BeCdZn2Te4 (Cm)

This crystal was modelled from BeZnTe2 (Cm) by replacing 50% of the Be by Cd in an ordered pattern.

How was it computed?
HSE06: hybrid DFT (our DFT code), gave the structure
r2SCAN: meta-GGA DFT (our DFT code), relaxed for itself
PET-OMat-S: machine-learned potential, relaxed for itself

Computing times, on virtual CPUs of a shared Intel Xeon server
Method | k-points | One run
HSE06 (our DFT code) | 6×6×4 | 2.8 min on 6 CPUs
HSE06 (VASP) | 4×4×2 | not given
r2SCAN (our DFT code) | 6×6×4 | 3 min on 2 CPUs
mBEEF (VASP) | 6×6×4 | not given
GLLB-SC (GPAW) | 6×6×4 | not given
DD-PBE0 (VASP) | 4×4×2 | not given
PET-OMat-S | n/a | under 1 s on 1 CPU
One run is the wall time to compute the 8-atom cell from scratch, at fixed geometry with those k-points, plus any analysis of its bands, orbitals and charges, which differs between methods. One run of DD-PBE0 (VASP) leaves out the run for its permittivity. Semilocal runs correct the energies, forces and stresses of HSE06 (VASP) for a coarse k-mesh, and a single run's time leaves them out.

Spin-orbit coupling is left out of the properties listed below, though the crystal holds Te.

Where are the atoms?
{"space_group": "Cm (No. 8)", "abc_angstrom": [14.389, 4.313, 7.509], "angles": [90, 99.74, 90], "sites": [["Cd", "2a", 0.5029, 0, 0.5123], ["Be", "2a", 0.2556, 0, 0.7608], ["Zn", "2a", 0.9999, 0, 0.0003], ["Zn", "2a", 0.7514, 0, 0.2521], ["Te", "2a", 0.8121, 0, 0.9273], ["Te", "2a", 0.5642, 0, 0.181], ["Te", "2a", 0.305, 0, 0.4584], ["Te", "2a", 0.0841, 0, 0.7153]]}

What does the calculation predict?
Method | Band gap (eV) | Formation energy (eV/atom) | Volume per atom (Å³) | Bulk modulus (GPa)
HSE06 | 2.23 | −0.545 | 28.70 | n/a
r2SCAN | 1.87 | −0.505 | 28.57 | n/a
PET-OMat-S | n/a | −0.415 | 29.29 | 43

In HSE06 the gap is direct; the valence edge is mainly Te p; the conduction edge is mainly Te s and Zn s. LDA in the program GPAW disagrees on the band gap, giving 1.12 eV.

What is known of its stability?
At 0 K, PBEsol in our DFT code finds no imaginary vibration at the zone centre. Its HSE06 energy of mixing from BeZnTe2 and CdZnTe2 in the Cm structure is +26 meV/atom.